Relaxed structures: TaN

Films of TaN with (10-10) faces were cut to different thicknesses. Each has the bulk's composition, and bare surfaces. The in-plane lattice was held at the bulk's, and all atoms relaxed.

TaN (P63/mmc), relaxed in PBEsol (VASP):
{"group": "P6_3/mmc", "cell": {"a": 2.893, "c": 5.864}, "sites": [["N", "2d", "1/3", "2/3", 0.75], ["Ta", "2a", 0, 0, 0]]}

The (10-10) surface of TaN (P63/mmc), 5.0 Å film, relaxed in PBEsol (VASP):
8
Lattice="2.8925 0 0 0 5.8644 0 0 0 17.175" pbc="T T F"
N 0 4.398 6.694
Ta 1.446 3.018 7.369
Ta 1.446 5.779 7.369
N 0 1.466 8.141
N 1.446 4.398 9.034
Ta 0 0.086 9.806
Ta 0 2.847 9.806
N 1.446 1.466 10.481

The (10-10) surface of TaN (P63/mmc), 7.5 Å film, relaxed in PBEsol (VASP):
12
Lattice="2.8925 0 0 0 5.8644 0 0 0 19.68" pbc="T T F"
N 0 4.398 6.72
Ta 1.446 3.004 7.347
Ta 1.446 5.793 7.347
N 0 1.466 8.144
N 1.446 4.398 8.992
Ta 0 0 9.84
Ta 0 2.932 9.84
N 1.446 1.466 10.688
N 0 4.398 11.536
Ta 1.446 0.072 12.333
Ta 1.446 2.86 12.333
N 0 1.466 12.96

The (10-10) surface of TaN (P63/mmc), 10.0 Å film, relaxed in PBEsol (VASP):
16
Lattice="2.8925 0 0 0 5.8644 0 0 0 22.185" pbc="T T F"
N 0 4.398 6.72
Ta 1.446 3.01 7.357
Ta 1.446 5.787 7.357
N 0 1.466 8.121
N 1.446 4.398 9.001
Ta 0 0.016 9.819
Ta 0 2.916 9.819
N 1.446 1.466 10.701
N 0 4.398 11.484
Ta 1.446 2.948 12.366
Ta 1.446 5.848 12.366
N 0 1.466 13.184
N 1.446 4.398 14.064
Ta 0 0.077 14.828
Ta 0 2.855 14.828
N 1.446 1.466 15.465
